Relaxed structures: Nb3GaN

In Nb3GaN, every Ga atom was replaced by Al or In. Each began in the structure of Nb3GaN, and the atoms and the lattice relaxed within its symmetry.

Nb3GaN (Cmcm), relaxed in r2SCAN+SOC:
{"group": "Cmcm", "cell": {"a": 3.299, "b": 10.566, "c": 8.328}, "sites": [["Ga", "4c", 0, 0.2562, 0.25], ["N", "4a", 0, 0, 0], ["Nb", "4c", 0, 0.0469, 0.75], ["Nb", "8f", 0, 0.3669, 0.5507]]}

Nb3GaN (Cmcm), relaxed in HSEsol:
{"group": "Cmcm", "cell": {"a": 3.265, "b": 10.454, "c": 8.243}, "sites": [["Ga", "4c", 0, 0.2562, 0.25], ["N", "4a", 0, 0, 0], ["Nb", "4c", 0, 0.0463, 0.75], ["Nb", "8f", 0, 0.3675, 0.5506]]}

Nb3AlN (Cmcm), relaxed in PBEsol:
{"group": "Cmcm", "cell": {"a": 3.226, "b": 10.653, "c": 8.396}, "sites": [["Al", "4c", 0, 0.2551, 0.25], ["N", "4a", 0, 0, 0], ["Nb", "4c", 0, 0.0427, 0.75], ["Nb", "8f", 0, 0.3686, 0.5462]]}

Nb3AlN (Cmcm), relaxed in r2SCAN+SOC:
{"group": "Cmcm", "cell": {"a": 3.248, "b": 10.716, "c": 8.433}, "sites": [["Al", "4c", 0, 0.2558, 0.25], ["N", "4a", 0, 0, 0], ["Nb", "4c", 0, 0.0434, 0.75], ["Nb", "8f", 0, 0.3674, 0.5471]]}

Nb3AlN (Cmcm), relaxed in HSEsol:
{"group": "Cmcm", "cell": {"a": 3.216, "b": 10.604, "c": 8.339}, "sites": [["Al", "4c", 0, 0.2557, 0.25], ["N", "4a", 0, 0, 0], ["Nb", "4c", 0, 0.0433, 0.75], ["Nb", "8f", 0, 0.3681, 0.5474]]}

Nb3InN (Cmcm), relaxed in PBEsol:
{"group": "Cmcm", "cell": {"a": 3.164, "b": 11.352, "c": 8.735}, "sites": [["In", "4c", 0, 0.2565, 0.25], ["N", "4a", 0, 0, 0], ["Nb", "4c", 0, 0.0245, 0.75], ["Nb", "8f", 0, 0.3786, 0.5345]]}

Nb3InN (Cmcm), relaxed in r2SCAN+SOC:
{"group": "Cmcm", "cell": {"a": 3.179, "b": 11.423, "c": 8.826}, "sites": [["In", "4c", 0, 0.2567, 0.25], ["N", "4a", 0, 0, 0], ["Nb", "4c", 0, 0.0239, 0.75], ["Nb", "8f", 0, 0.3782, 0.534]]}

Nb3InN (Cmcm), relaxed in HSE06:
{"group": "Cmcm", "cell": {"a": 3.15, "b": 11.411, "c": 8.802}, "sites": [["In", "4c", 0, 0.2574, 0.25], ["N", "4a", 0, 0, 0], ["Nb", "4c", 0, 0.0225, 0.75], ["Nb", "8f", 0, 0.379, 0.5339]]}

Nb3InN (Cmcm), relaxed in HSEsol:
{"group": "Cmcm", "cell": {"a": 3.135, "b": 11.312, "c": 8.735}, "sites": [["In", "4c", 0, 0.2572, 0.25], ["N", "4a", 0, 0, 0], ["Nb", "4c", 0, 0.0233, 0.75], ["Nb", "8f", 0, 0.3784, 0.5341]]}

Nb3AlN (Cmcm), held on the lattice of Nb3GaN, relaxed in r2SCAN:
{"group": "Cmcm", "cell": {"a": 3.301, "b": 10.561, "c": 8.328}, "sites": [["Al", "4c", 0, 0.2553, 0.25], ["N", "4a", 0, 0, 0], ["Nb", "4c", 0, 0.0454, 0.75], ["Nb", "8f", 0, 0.3674, 0.5491]]}

Nb3AlN (Cmcm), held on the lattice of Nb3GaN, relaxed in PBEsol:
{"group": "Cmcm", "cell": {"a": 3.273, "b": 10.494, "c": 8.292}, "sites": [["Al", "4c", 0, 0.2545, 0.25], ["N", "4a", 0, 0, 0], ["Nb", "4c", 0, 0.0448, 0.75], ["Nb", "8f", 0, 0.3685, 0.5483]]}

Nb3AlN (Cmcm), held on the lattice of Nb3GaN, relaxed in r2SCAN+SOC:
{"group": "Cmcm", "cell": {"a": 3.299, "b": 10.566, "c": 8.328}, "sites": [["Al", "4c", 0, 0.2553, 0.25], ["N", "4a", 0, 0, 0], ["Nb", "4c", 0, 0.0454, 0.75], ["Nb", "8f", 0, 0.3674, 0.5491]]}

Nb3AlN (Cmcm), held on the lattice of Nb3GaN, relaxed in HSEsol:
{"group": "Cmcm", "cell": {"a": 3.266, "b": 10.452, "c": 8.241}, "sites": [["Al", "4c", 0, 0.2553, 0.25], ["N", "4a", 0, 0, 0], ["Nb", "4c", 0, 0.045, 0.75], ["Nb", "8f", 0, 0.3681, 0.5493]]}
